Relaxed structures: Co2AsO4Cl

In Co2AsO4Cl, one As atom in 4 was replaced by Si, Ge or Mo. All runs used one cell of 32 atoms, in which the atoms and the lattice relaxed.

Co2AsO4Cl (P21/m), spin-polarized, relaxed in r2SCAN:
{"group": "P2_1/m", "cell": {"a": 4.946, "b": 6.637, "c": 6.781, "beta": 91.11}, "sites": [["As", "2e", 0.4922, 0.75, 0.7612], ["Cl", "2e", 0.1682, 0.25, 0.7607], ["Co", "2a", 0, 0, 0], ["Co", "2e", 0.3481, 0.75, 0.2654], ["O", "2e", 0.2433, 0.75, 0.9381], ["O", "2e", 0.3268, 0.75, 0.547], ["O", "4f", 0.3052, 0.0456, 0.2003]]}

Co2AsO4Cl (P21/m), spin-polarized, relaxed in PBEsol:
{"group": "P2_1/m", "cell": {"a": 4.876, "b": 6.601, "c": 6.741, "beta": 92.19}, "sites": [["As", "2e", 0.4921, 0.75, 0.7553], ["Cl", "2e", 0.1845, 0.25, 0.7763], ["Co", "2a", 0, 0, 0], ["Co", "2e", 0.338, 0.75, 0.259], ["O", "2e", 0.2427, 0.75, 0.9364], ["O", "2e", 0.3139, 0.75, 0.5386], ["O", "4f", 0.2938, 0.0444, 0.2092]]}

Co2AsO4Cl (P21/m), spin-polarized, relaxed in r2SCAN+rVV10:
{"group": "P2_1/m", "cell": {"a": 4.916, "b": 6.621, "c": 6.74, "beta": 90.72}, "sites": [["As", "2e", 0.4933, 0.75, 0.7605], ["Cl", "2e", 0.1716, 0.25, 0.7585], ["Co", "2a", 0, 0, 0], ["Co", "2e", 0.3445, 0.75, 0.266], ["O", "2e", 0.2445, 0.75, 0.9409], ["O", "2e", 0.3208, 0.75, 0.5485], ["O", "4f", 0.3019, 0.0459, 0.2026]]}

Si substituting for As in Co2AsO4Cl (P21/m), 1 in 4, spin-polarized, relaxed in r2SCAN:
32
Lattice="4.7695 0 6.7278 -4.9252 6.5819 0.0146 -4.9252 -6.5819 0.0146" pbc="T T T"
O -1.207 -1.676 0.427
O -6.132 -1.615 0.441
O -3.481 -3.02 1.379
O -8.406 -0.271 1.393
O -3.461 -0.322 1.36
O -3.461 3.612 1.36
As -2.46 -1.672 1.62
As -7.385 -1.619 1.634
Cl -5.835 1.645 1.588
Co -3.262 1.645 1.74
Cl -0.853 1.645 1.671
Co -3.279 -4.936 1.954
O -1.673 -1.689 3.072
O -1.673 4.98 3.072
O -3.425 1.645 3.647
O -3.243 -4.936 3.737
Co -1.821 -1.711 4.973
Co -1.821 5.002 4.973
Cl 0.718 -1.657 5.114
Cl -4.208 -1.634 5.129
As -2.631 1.645 5.098
Si 2.327 1.645 5.199
O -1.628 0.291 5.344
O -1.628 3 5.344
O 3.258 0.329 5.444
O -1.668 -3.62 5.459
O -3.871 1.645 6.308
O 1.071 1.645 6.29
Co -0.174 -6.556 6.711
Co -0.174 -3.317 6.711
Co -0.135 0.028 6.687
Co -0.135 3.263 6.687

Si substituting for As in Co2AsO4Cl (P21/m), 1 in 4, spin-polarized, relaxed in PBEsol:
32
Lattice="4.6558 0 6.673 -4.8618 6.5532 0.0528 -4.8618 -6.5532 0.0528" pbc="T T T"
O -1.178 -1.668 0.453
O -6.04 -1.609 0.506
O -3.487 -3.015 1.419
O -3.47 -0.311 1.433
O -3.47 3.588 1.433
O -8.349 -0.262 1.472
Cl -5.819 1.638 1.555
Cl -0.923 1.638 1.55
As -2.439 -1.669 1.667
As -7.3 -1.608 1.72
Co -3.268 1.638 1.713
Co -3.266 -4.915 1.931
O -1.631 -1.681 3.129
O -1.631 4.958 3.129
O -3.428 1.638 3.603
O -3.311 -4.915 3.732
Co -1.804 -1.701 5.014
Co -1.804 4.978 5.014
As -2.633 1.638 5.072
Si 2.242 1.638 5.125
Cl -4.133 -1.647 5.247
Cl 0.729 -1.63 5.195
O -1.601 0.278 5.311
O -1.601 2.998 5.311
O -1.663 -3.598 5.414
O 3.198 0.322 5.361
O -3.893 1.638 6.283
O 1.019 1.638 6.268
Co -0.225 -3.294 6.676
Co -5.087 0.018 6.729
Co -0.185 0.038 6.695
Co -0.185 3.238 6.695

Si substituting for As in Co2AsO4Cl (P21/m), 1 in 4, spin-polarized, relaxed in r2SCAN+rVV10:
32
Lattice="4.7692 0 6.6904 -4.9007 6.5744 -0.0027 -4.9007 -6.5744 -0.0027" pbc="T T T"
O -1.207 -1.675 0.399
O -6.108 -1.612 0.397
O -3.479 -3.005 1.372
O -8.38 -0.282 1.369
O -3.453 -0.319 1.352
O -3.453 3.606 1.352
As -2.45 -1.667 1.603
As -7.351 -1.62 1.6
Cl -5.812 1.644 1.564
Co -3.256 1.644 1.725
Cl -0.864 1.644 1.674
Co -3.272 -4.931 1.906
O -1.625 -1.684 3.034
O -1.625 4.971 3.034
O -3.435 1.644 3.627
O -3.23 -4.931 3.691
Co -1.781 -1.709 4.927
Co -1.781 4.997 4.927
Cl 0.748 -1.658 5.059
Cl -4.153 -1.629 5.056
As -2.594 1.644 5.05
Si 2.342 1.644 5.155
O -1.585 0.293 5.277
O -1.585 2.994 5.277
O -1.624 -3.619 5.396
O 3.277 0.332 5.398
O -3.811 1.644 6.285
O 1.094 1.644 6.254
Co -0.108 0.029 6.63
Co -0.108 3.258 6.63
Co -0.153 -6.551 6.661
Co -0.153 -3.311 6.661

Ge substituting for As in Co2AsO4Cl (P21/m), 1 in 4, spin-polarized, relaxed in r2SCAN:
32
Lattice="4.7922 0 6.7551 -4.9437 6.6319 0.0111 -4.9437 -6.6319 0.0111" pbc="T T T"
O -1.213 -1.688 0.436
O -6.156 -1.628 0.447
O -3.487 -3.025 1.366
O -8.43 -0.291 1.377
O -3.475 -0.322 1.383
O -3.475 3.638 1.383
As -2.472 -1.675 1.625
As -7.416 -1.641 1.636
Cl -5.876 1.658 1.636
Cl -0.877 1.658 1.597
Co -3.28 1.658 1.762
Co -3.305 -4.974 1.874
O -1.682 -1.682 3.076
O -1.682 4.998 3.076
O -3.401 -4.974 3.651
O -3.407 1.658 3.678
Co -1.808 -1.68 4.978
Co -1.808 4.996 4.978
As -2.625 1.658 5.134
Cl -4.2 -1.691 5.167
Cl 0.744 -1.625 5.156
Ge 2.333 1.658 5.181
O -1.585 -3.575 5.425
O -1.628 0.301 5.389
O 3.358 0.259 5.414
O -1.628 3.015 5.389
O -3.861 1.658 6.351
O 1.017 1.658 6.391
Co -0.152 -3.316 6.732
Co -5.096 0 6.743
Co -0.153 0.022 6.763
Co -0.153 3.294 6.763

Ge substituting for As in Co2AsO4Cl (P21/m), 1 in 4, spin-polarized, relaxed in PBEsol:
32
Lattice="4.676 0 6.6963 -4.8789 6.6031 0.0501 -4.8789 -6.6031 0.0501" pbc="T T T"
Co -4.877 0.035 0.064
Co -4.877 3.266 0.064
O -1.183 -1.68 0.462
O -6.062 -1.622 0.513
O -3.491 -3.018 1.412
O -8.37 -0.284 1.462
O -3.486 -0.308 1.456
Cl -0.952 1.651 1.479
O -3.486 3.609 1.456
Cl -5.853 1.651 1.602
As -2.451 -1.667 1.671
As -7.33 -1.635 1.721
Co -3.282 1.651 1.738
Co -3.288 -4.952 1.847
O -1.639 -1.662 3.132
O -1.639 4.964 3.132
O -3.484 -4.952 3.639
O -3.411 1.651 3.633
Co -1.793 -1.671 5.016
Co -1.793 4.972 5.016
As -2.632 1.651 5.11
Ge 2.251 1.651 5.089
Cl 0.752 -1.6 5.232
Cl -4.127 -1.701 5.283
O 3.311 0.252 5.324
O -1.568 -3.553 5.374
O -1.607 0.289 5.361
O -1.607 3.013 5.361
O -3.886 1.651 6.329
O 0.964 1.651 6.355
Co -0.206 -3.293 6.706
Co -5.085 -0.008 6.756

Ge substituting for As in Co2AsO4Cl (P21/m), 1 in 4, spin-polarized, relaxed in r2SCAN+rVV10:
32
Lattice="4.7891 0 6.725 -4.9156 6.6195 -0.0066 -4.9156 -6.6195 -0.0066" pbc="T T T"
O -1.211 -1.685 0.409
O -6.127 -1.625 0.402
O -3.48 -3.013 1.36
O -8.395 -0.297 1.353
O -3.467 -0.321 1.377
O -3.467 3.631 1.377
As -2.459 -1.669 1.609
As -7.375 -1.641 1.602
Cl -5.848 1.655 1.623
Cl -0.888 1.655 1.595
Co -3.272 1.655 1.747
Co -3.295 -4.965 1.843
O -1.632 -1.672 3.039
O -1.632 4.982 3.039
O -3.406 -4.965 3.622
O -3.409 1.655 3.655
Co -1.763 -1.678 4.934
Co -1.763 4.988 4.934
Cl -4.14 -1.689 5.101
Cl 0.775 -1.621 5.108
As -2.585 1.655 5.088
Ge 2.344 1.655 5.142
O -1.582 0.303 5.329
O -1.582 3.007 5.329
O -1.538 -3.572 5.364
O 3.377 0.263 5.371
O -3.806 1.655 6.32
O 1.041 1.655 6.364
Co -0.128 -3.308 6.687
Co -5.043 -0.002 6.68
Co -0.127 0.023 6.714
Co -0.127 3.286 6.714

Mo substituting for As in Co2AsO4Cl (P21/m), 1 in 4, spin-polarized, relaxed in r2SCAN:
32
Lattice="4.8064 0 6.858 -4.9602 6.671 0.0126 -4.9602 -6.671 0.0126" pbc="T T T"
Co -4.936 -3.279 0.012
Co -4.936 6.615 0.012
Co -4.997 0.011 0.071
Co -4.997 3.324 0.071
O -1.218 -1.688 0.46
O -6.178 -1.647 0.473
O -3.5 -2.988 1.394
O -8.46 -0.347 1.407
O -3.455 -0.266 1.371
O -3.455 3.602 1.371
As -2.482 -1.649 1.648
Cl -0.904 1.668 1.562
Co -3.32 -5.003 1.743
As -7.443 -1.687 1.66
Cl -5.859 1.668 1.682
Co -3.305 1.668 1.905
O -1.712 -1.623 3.113
O -1.712 4.959 3.113
O -3.29 -5.003 3.624
O -3.435 1.668 3.806
Co -1.794 -1.616 5.032
Co -1.794 4.951 5.032
Mo 2.333 1.668 5.221
Cl -4.212 -1.735 5.268
Cl 0.748 -1.601 5.256
As -2.65 1.668 5.263
O -1.576 -3.552 5.48
O 3.384 0.217 5.467
O -1.645 0.317 5.518
O -1.645 3.018 5.518
O 0.914 1.668 6.402
O -3.903 1.668 6.457

Mo substituting for As in Co2AsO4Cl (P21/m), 1 in 4, spin-polarized, relaxed in PBEsol:
32
Lattice="4.6656 0 6.7049 -4.8889 6.6659 0.0641 -4.8889 -6.6659 0.0641" pbc="T T T"
Co -4.871 -3.29 0.072
Co -4.921 -0.009 0.097
Co -4.921 3.342 0.097
Co -4.871 6.623 0.072
O -6.098 -1.656 0.531
O -1.209 -1.677 0.467
O -3.512 -2.996 1.48
O -8.401 -0.337 1.544
O -3.483 -0.271 1.452
Cl -0.97 1.666 1.457
O -3.483 3.604 1.452
Cl -5.877 1.666 1.578
Co -3.363 -4.999 1.663
As -2.465 -1.651 1.706
As -7.354 -1.682 1.77
Co -3.322 1.666 1.82
O -1.652 -1.645 3.163
O -1.652 4.978 3.163
O -3.315 -4.999 3.55
O -3.494 1.666 3.699
Co -1.777 -1.614 5.075
As -2.659 1.666 5.148
Mo 2.251 1.666 5.086
Co -1.777 4.947 5.075
Cl -4.129 -1.689 5.341
Cl 0.76 -1.644 5.277
O 3.295 0.221 5.294
O -1.594 -3.553 5.358
O -1.61 0.321 5.375
O -1.61 3.012 5.375
O 0.888 1.666 6.315
O -3.926 1.666 6.367

Mo substituting for As in Co2AsO4Cl (P21/m), 1 in 4, spin-polarized, relaxed in r2SCAN+rVV10:
32
Lattice="4.8073 0 6.8054 -4.9346 6.6661 -0.0061 -4.9346 -6.6661 -0.0061" pbc="T T T"
Co -4.975 0.01 0.058
Co -4.975 3.323 0.058
O -1.224 -1.686 0.423
O -6.158 -1.647 0.416
O -3.493 -2.989 1.385
O -8.428 -0.344 1.378
O -3.455 -0.279 1.366
O -3.455 3.612 1.366
Cl -0.911 1.667 1.549
As -7.406 -1.681 1.622
As -2.472 -1.652 1.629
Co -3.319 -5 1.715
Cl -5.848 1.667 1.671
Co -3.297 1.667 1.845
O -1.658 -1.628 3.069
O -1.658 4.961 3.069
O -3.309 -5 3.592
O -3.419 1.667 3.744
Co -1.753 -1.616 4.983
Co -1.753 4.949 4.983
Cl -4.151 -1.739 5.182
Cl 0.783 -1.594 5.188
As -2.603 1.667 5.184
Mo 2.347 1.667 5.18
O -1.526 -3.555 5.4
O 3.409 0.222 5.406
O -1.592 0.322 5.436
O -1.592 3.011 5.436
O -3.85 1.667 6.384
O 0.95 1.667 6.394
Co -0.098 -3.279 6.79
Co -0.098 6.612 6.79
